Tetragonal BaSnO2Cl2 from first principles

This crystal was built from BaHfO2Cl2 (P4mm; itself made from LaOI by substitution) by replacing Hf by Sn.

How was it computed?
VASP relaxed the cell in PBEsol, with PBE PAW potentials (O, Cl, Sn_d, Ba_sv), a 520 eV cutoff, Gaussian smearing of 0.1 eV. That geometry also served for MS2 (VASP). A copy was also relaxed with the machine-learned potential MACE-MPA-0.

Computing times, on virtual CPUs of a shared server
Method | k-points | One run
PBEsol (VASP) | 10×10×5 | 2.7 min on 1 CPU
MS2 (VASP) | 10×10×5 | 4.4 min on 2 CPUs
MACE-MPA-0 | n/a | under 1 s on 1 CPU
One run is the wall time to compute the 6-atom cell from scratch, at fixed geometry with those k-points, plus any analysis of its bands, orbitals and charges, which differs between methods.

A machine-learned potential finds that this structure, once disturbed, distorts and gains at least 261 meV per atom. The density of states is a broadened average over interpolated bands, and can be 20% or more from the value at the Fermi level itself. The orbitals' densities at the program's own Fermi level add up to more than the PBEsol density of states. Two such values in three are over 10% too low, and some by half.

Where are the atoms?
The crystal is tetragonal (P4mm). Its primitive cell in POSCAR format:
BaSnO2Cl2
1.0
3.9077 0 0
0 3.9077 0
0 0 7.7197
O Cl Ba Sn
2 2 1 1
Direct
0 0.5 0.9644
0.5 0 0.9644
0.5 0.5 0.6382
0 0 0.3548
0.5 0.5 0.2075
0 0 0.8706

What does the calculation predict?
Band gap (eV): PBEsol gives 0.00, MS2 gives 0.12
Formation energy (eV/atom): PBEsol gives −1.688, MACE-MPA-0 gives −1.736
Volume per atom (Å³): PBEsol gives 19.65, MACE-MPA-0 gives 21.87
Density of states at E_F (states/eV per atom): PBEsol gives 0.09

It has no band gap in PBEsol, and the states at the Fermi level are mainly O p.

What is known of its stability?
At 0 K, MACE-MPA-0 finds it unstable, with imaginary vibration at the zone centre (down to 99i cm⁻¹).